Relaxed structures: Cu2ZnSiTe4

In Cu2ZnSiTe4, one Zn atom in 5 was replaced by Ti, V or Ru. All runs used one cell of 40 atoms, in which the atoms and the lattice relaxed.

Ti substituting for Zn in Cu2ZnSiTe4 (I-42m), 1 in 5, spin-polarized, relaxed in r2SCAN:
{"group": "I-4", "cell": {"a": 13.432, "c": 11.881}, "sites": [["Cu", "2c", 0, 0.5, 0.25], ["Cu", "2d", 0, 0.5, 0.75], ["Cu", "8g", 0.0996, 0.7989, 0.251], ["Cu", "8g", 0.1012, 0.7992, 0.7493], ["Si", "2b", 0, 0, 0.5], ["Si", "8g", 0.0999, 0.3036, 0.9992], ["Te", "8g", 0.0455, 0.6513, 0.1295], ["Te", "8g", 0.0485, 0.1446, 0.3704], ["Te", "8g", 0.0521, 0.6491, 0.6293], ["Te", "8g", 0.0535, 0.1608, 0.867], ["Te", "8g", 0.2436, 0.2525, 0.1291], ["Ti", "2a", 0, 0, 0], ["Zn", "8g", 0.1017, 0.2989, 0.4997]]}

Ti substituting for Zn in Cu2ZnSiTe4 (I-42m), 1 in 5, spin-polarized, relaxed in PBEsol (doubtful):
{"group": "I-4", "cell": {"a": 13.351, "c": 11.758}, "sites": [["Cu", "2c", 0, 0.5, 0.25], ["Cu", "2d", 0, 0.5, 0.75], ["Cu", "8g", 0.0988, 0.799, 0.2502], ["Cu", "8g", 0.101, 0.7998, 0.7489], ["Si", "2b", 0, 0, 0.5], ["Si", "8g", 0.1008, 0.3029, 0.0008], ["Te", "8g", 0.0467, 0.6506, 0.1307], ["Te", "8g", 0.0488, 0.1461, 0.3695], ["Te", "8g", 0.0517, 0.6491, 0.6311], ["Te", "8g", 0.0518, 0.1556, 0.8681], ["Te", "8g", 0.2464, 0.2515, 0.1318], ["Ti", "2a", 0, 0, 0], ["Zn", "8g", 0.1008, 0.2992, 0.5]]}

Ti substituting for Zn in Cu2ZnSiTe4 (I-42m), 1 in 5, spin-polarized, relaxed in r2SCAN+D3(BJ)-ATM:
{"group": "I-4", "cell": {"a": 13.369, "c": 11.824}, "sites": [["Cu", "2c", 0, 0.5, 0.25], ["Cu", "2d", 0, 0.5, 0.75], ["Cu", "8g", 0.0995, 0.7989, 0.251], ["Cu", "8g", 0.1013, 0.7991, 0.7494], ["Si", "2b", 0, 0, 0.5], ["Si", "8g", 0.0998, 0.3037, 0.9992], ["Te", "8g", 0.0458, 0.6512, 0.1296], ["Te", "8g", 0.0486, 0.1447, 0.3703], ["Te", "8g", 0.0518, 0.6492, 0.6294], ["Te", "8g", 0.0534, 0.1607, 0.8668], ["Te", "8g", 0.2437, 0.2526, 0.1291], ["Ti", "2a", 0, 0, 0], ["Zn", "8g", 0.1018, 0.2987, 0.4997]]}

V substituting for Zn in Cu2ZnSiTe4 (I-42m), 1 in 5, spin-polarized, relaxed in r2SCAN:
{"group": "I-4", "cell": {"a": 13.435, "c": 11.828}, "sites": [["Cu", "2c", 0, 0.5, 0.25], ["Cu", "2d", 0, 0.5, 0.75], ["Cu", "8g", 0.0996, 0.7997, 0.7514], ["Cu", "8g", 0.1, 0.8005, 0.249], ["Si", "2b", 0, 0, 0.5], ["Si", "8g", 0.1006, 0.3044, 0], ["Te", "8g", 0.0456, 0.6512, 0.1296], ["Te", "8g", 0.0484, 0.1441, 0.3693], ["Te", "8g", 0.0514, 0.6498, 0.63], ["Te", "8g", 0.053, 0.159, 0.8723], ["Te", "8g", 0.2443, 0.2528, 0.13], ["V", "2a", 0, 0, 0], ["Zn", "8g", 0.1017, 0.2982, 0.4993]]}

V substituting for Zn in Cu2ZnSiTe4 (I-42m), 1 in 5, spin-polarized, relaxed in PBEsol:
{"group": "I-4", "cell": {"a": 13.313, "c": 11.759}, "sites": [["Cu", "2c", 0, 0.5, 0.25], ["Cu", "2d", 0, 0.5, 0.75], ["Cu", "8g", 0.0994, 0.8003, 0.2496], ["Cu", "8g", 0.1003, 0.8001, 0.7505], ["Si", "2b", 0, 0, 0.5], ["Si", "8g", 0.1005, 0.3024, 0.0001], ["Te", "8g", 0.0464, 0.6511, 0.1307], ["Te", "8g", 0.0488, 0.1457, 0.3691], ["Te", "8g", 0.0514, 0.1543, 0.87], ["Te", "8g", 0.052, 0.6495, 0.6313], ["Te", "8g", 0.2461, 0.252, 0.1314], ["V", "2a", 0, 0, 0], ["Zn", "8g", 0.1008, 0.2993, 0.4999]]}

V substituting for Zn in Cu2ZnSiTe4 (I-42m), 1 in 5, spin-polarized, relaxed in r2SCAN+D3(BJ)-ATM:
{"group": "I-4", "cell": {"a": 13.373, "c": 11.769}, "sites": [["Cu", "2c", 0, 0.5, 0.25], ["Cu", "2d", 0, 0.5, 0.75], ["Cu", "8g", 0.0996, 0.7997, 0.7515], ["Cu", "8g", 0.0999, 0.8006, 0.2489], ["Si", "2b", 0, 0, 0.5], ["Si", "8g", 0.1006, 0.3046, 0], ["Te", "8g", 0.0459, 0.6512, 0.1296], ["Te", "8g", 0.0485, 0.1443, 0.3691], ["Te", "8g", 0.0511, 0.65, 0.6301], ["Te", "8g", 0.0529, 0.1589, 0.8723], ["Te", "8g", 0.2444, 0.2528, 0.1301], ["V", "2a", 0, 0, 0], ["Zn", "8g", 0.1019, 0.2981, 0.4992]]}

Ru substituting for Zn in Cu2ZnSiTe4 (I-42m), 1 in 5, spin-polarized, relaxed in r2SCAN:
{"group": "I-4", "cell": {"a": 13.375, "c": 11.837}, "sites": [["Cu", "2c", 0, 0.5, 0.25], ["Cu", "2d", 0, 0.5, 0.75], ["Cu", "8g", 0.0982, 0.8003, 0.7522], ["Cu", "8g", 0.1007, 0.8013, 0.248], ["Ru", "2a", 0, 0, 0], ["Si", "2b", 0, 0, 0.5], ["Si", "8g", 0.1005, 0.3012, 0.9989], ["Te", "8g", 0.0452, 0.6516, 0.1292], ["Te", "8g", 0.0482, 0.1446, 0.3695], ["Te", "8g", 0.0509, 0.1517, 0.8746], ["Te", "8g", 0.0529, 0.6496, 0.6306], ["Te", "8g", 0.2451, 0.2519, 0.1304], ["Zn", "8g", 0.1009, 0.2991, 0.4996]]}

Ru substituting for Zn in Cu2ZnSiTe4 (I-42m), 1 in 5, spin-polarized, relaxed in PBEsol (doubtful):
{"group": "I-4", "cell": {"a": 13.292, "c": 11.7}, "sites": [["Cu", "2c", 0, 0.5, 0.25], ["Cu", "2d", 0, 0.5, 0.75], ["Cu", "8g", 0.0975, 0.8009, 0.753], ["Cu", "8g", 0.1005, 0.802, 0.2473], ["Ru", "2a", 0, 0, 0], ["Si", "2b", 0, 0, 0.5], ["Si", "8g", 0.1011, 0.3021, 0.9989], ["Te", "8g", 0.046, 0.6514, 0.1302], ["Te", "8g", 0.0484, 0.1451, 0.368], ["Te", "8g", 0.0499, 0.1485, 0.8763], ["Te", "8g", 0.0508, 0.6507, 0.6325], ["Te", "8g", 0.2461, 0.2518, 0.1324], ["Zn", "8g", 0.1014, 0.2987, 0.4994]]}

Ru substituting for Zn in Cu2ZnSiTe4 (I-42m), 1 in 5, spin-polarized, relaxed in r2SCAN+D3(BJ)-ATM:
{"group": "I-4", "cell": {"a": 13.313, "c": 11.778}, "sites": [["Cu", "2c", 0, 0.5, 0.25], ["Cu", "2d", 0, 0.5, 0.75], ["Cu", "8g", 0.0982, 0.8003, 0.7522], ["Cu", "8g", 0.1007, 0.8013, 0.2481], ["Ru", "2a", 0, 0, 0], ["Si", "2b", 0, 0, 0.5], ["Si", "8g", 0.1005, 0.3014, 0.9989], ["Te", "8g", 0.0454, 0.6515, 0.1293], ["Te", "8g", 0.0483, 0.1448, 0.3694], ["Te", "8g", 0.0509, 0.1518, 0.8745], ["Te", "8g", 0.0525, 0.6497, 0.6306], ["Te", "8g", 0.2452, 0.2519, 0.1305], ["Zn", "8g", 0.101, 0.299, 0.4995]]}
